Relaxed structures: TaMoSSe3

The amount of P in TaMoSSe3 was varied, by putting it in place of one Se atom (site 2 of 3) in cells of 24 and 12 atoms. In each cell the atoms and the lattice relaxed.

TaMoSSe3 (P3m1), relaxed in LDA (VASP):
{"group": "P3m1", "cell": {"a": 3.296, "c": 12.458}, "sites": [["Mo", "1b", "1/3", "2/3", 0.7528], ["S", "1b", "1/3", "2/3", 0.1195], ["Se", "1b", "1/3", "2/3", 0.3802], ["Se", "1c", "2/3", "1/3", 0.621], ["Se", "1c", "2/3", "1/3", 0.8846], ["Ta", "1c", "2/3", "1/3", 0.2418]]}

P substituting for Se (site 2 of 3) in TaMoSSe3 (P3m1), 8.33% P, relaxed in r2SCAN+D3(BJ) (VASP):
{"group": "P3m1", "cell": {"a": 6.693, "c": 12.688}, "sites": [["Mo", "1a", 0, 0, 0.7526], ["Mo", "3d", 0.0001, 0.5, 0.7519], ["P", "1a", 0, 0, 0.3708], ["S", "1a", 0, 0, 0.1174], ["S", "3d", 0.0016, 0.5008, 0.1253], ["Se", "1c", "2/3", "1/3", 0.6229], ["Se", "1c", "2/3", "1/3", 0.8812], ["Se", "3d", 0.1661, 0.3322, 0.6227], ["Se", "3d", 0.167, 0.3341, 0.8813], ["Se", "3d", 0.5004, 0.0007, 0.378], ["Ta", "1c", "2/3", "1/3", 0.242], ["Ta", "3d", 0.1598, 0.3197, 0.2451]]}

P substituting for Se (site 2 of 3) in TaMoSSe3 (P3m1), 8.33% P, relaxed in PBE+D3(BJ) (GPAW):
{"group": "P3m1", "cell": {"a": 6.637, "c": 12.36}, "sites": [["Mo", "1a", 0, 0, 0.7525], ["Mo", "3d", 0.0002, 0.5001, 0.7513], ["P", "1a", 0, 0, 0.3757], ["S", "1a", 0, 0, 0.1146], ["S", "3d", 0.0009, 0.5004, 0.1201], ["Se", "1c", "2/3", "1/3", 0.6179], ["Se", "1c", "2/3", "1/3", 0.8853], ["Se", "3d", 0.1656, 0.3312, 0.6175], ["Se", "3d", 0.1671, 0.3343, 0.8857], ["Se", "3d", 0.5003, 0.0006, 0.3839], ["Ta", "1c", "2/3", "1/3", 0.2429], ["Ta", "3d", 0.162, 0.324, 0.2451]]}

P substituting for Se (site 2 of 3) in TaMoSSe3 (P3m1), 16.7% P, relaxed in r2SCAN+D3(BJ) (VASP):
12
Lattice="1.6722 -2.8964 0 -3.3444 0 0 0 0 -25.2467" pbc="T T T"
Se 0 -1.931 -23.834
Mo -1.672 -0.965 -22.197
Se 0 -1.931 -20.553
Se -1.672 -0.965 -17.369
Ta 0 -1.931 -15.652
S -1.672 -0.965 -14.133
Se 0 -1.931 -11.046
Mo -1.672 -0.965 -9.403
Se 0 -1.931 -7.762
P -1.672 -0.965 -4.714
Ta 0 -1.931 -3.219
S -1.672 -0.965 -1.597

P substituting for Se (site 2 of 3) in TaMoSSe3 (P3m1), 16.7% P, relaxed in PBE+D3(BJ) (GPAW):
12
Lattice="1.6575 -2.8709 0 -3.3151 0 0 0 0 -24.6273" pbc="T T T"
Se 0 -1.914 -23.318
Mo -1.658 -0.957 -21.665
Se 0 -1.914 -20.003
Se -1.658 -0.957 -17.001
Ta 0 -1.914 -15.261
S -1.658 -0.957 -13.72
Se 0 -1.914 -10.805
Mo -1.658 -0.957 -9.145
Se 0 -1.914 -7.485
P -1.658 -0.957 -4.69
Ta 0 -1.914 -3.149
S -1.658 -0.957 -1.522

P substituting for Se (site 2 of 3) in TaMoSSe3 (P3m1), 16.7% P, relaxed in LDA (VASP):
12
Lattice="1.6449 -2.8491 0 -3.2898 0 0 0 0 -24.5974" pbc="T T T"
Se 0 -1.899 -23.281
Mo -1.645 -0.95 -21.64
Se 0 -1.899 -19.992
Se -1.645 -0.95 -16.973
Ta 0 -1.899 -15.248
S -1.645 -0.95 -13.722
Se 0 -1.899 -10.793
Mo -1.645 -0.95 -9.146
Se 0 -1.899 -7.499
P -1.645 -0.95 -4.656
Ta 0 -1.899 -3.124
S -1.645 -0.95 -1.512
